Crystal record: AlPdNiIn (F-43m)

AlPdNiIn was modelled from MgPdNiIn (F-43m) by replacing Mg by Al.

The geometry is from r2SCAN (our DFT code, 500 eV cutoff) under symmetry constraints. Values from the hybrid HSE06 (our DFT code) follow a separate relaxation.

Computing times, on virtual CPUs of a shared AMD EPYC server
Method | k-points | One run
r2SCAN (our DFT code) | 11×11×11 | 32 s on 1 CPU
LAK (VASP) | 11×11×11 | not given
HSEsol (our DFT code) | 9×9×9 | 71 s on 4 CPUs
HSE06 (our DFT code) | 9×9×9 | 60 s on 4 CPUs
One run is the wall time to compute the 4-atom cell from scratch, at fixed geometry with those k-points, plus any analysis of its bands, orbitals and charges, which differs between methods.

The properties listed below are for a state with no moment on Ni. The plasma energy is the unscreened one, from the bands' slopes on the Fermi surface, which was sampled on a fine grid of its own, and not on the k-mesh. It is not the plasmon's energy, which is shifted by transitions between bands. Among metals that have been measured, Drude fits to optical data mostly come within 10% of such values for simple and noble metals. They are up to about 40% lower for transition metals and their compounds, and lower still for strongly correlated ones. The resistivity is only the part that phonons cause in a perfect, ordered crystal, by the Boltzmann equation with harmonic phonons and no thermal expansion. ABINIT's is scaled to our DFT code's PBEsol plasma energy. In tests, half of 74 compounds measured 1.1 to 2 times r2SCAN's value, or 1.2 to 2.1 times PBEsol's, in part from their defects. A quarter measured more, carbides often several times as much, and a few about a third less than was computed. HSE06 tends to make a metal's bands too wide and its moments too large, so a GGA is often nearer to measurement.

Property | Method and value
Formation energy (eV/atom) | r2SCAN gives −0.460, HSE06 gives −0.568
Volume per atom (Å³) | r2SCAN gives 14.79, HSE06 gives 14.82
Resistivity from phonons at 300 K (mean over directions), in μΩ cm | r2SCAN gives 10.85
Drude plasma energy (mean over directions), in eV | r2SCAN gives 7.52

It has no band gap in r2SCAN. It has none in HSEsol or HSE06 either. In ABINIT, PBEsol gives a resistivity from phonons at 300 K (mean over directions) of 11.08 μΩ cm (while in our DFT code it gives 12.37 μΩ cm). BLYP in the program VASP disagrees on the volume per atom, giving 16.09 Å³.

At 0 K, r2SCAN finds no imaginary vibration in a supercell of 256 atoms, though the machine-learned potential SevenNet-l3i5 finds almost no stiffness against one strain.

data_AlPdNiIn
_symmetry_space_group_name_H-M 'F-43m'
_symmetry_Int_Tables_number 216
_cell_length_a 6.185
_cell_length_b 6.185
_cell_length_c 6.185
_cell_angle_alpha 90
_cell_angle_beta 90
_cell_angle_gamma 90
loop_
_atom_site_label
_atom_site_fract_x
_atom_site_fract_y
_atom_site_fract_z
Al1 0 0 0
Ni1 0.25 0.25 0.25
Pd1 0.25 0.25 0.75
In1 0 0 0.5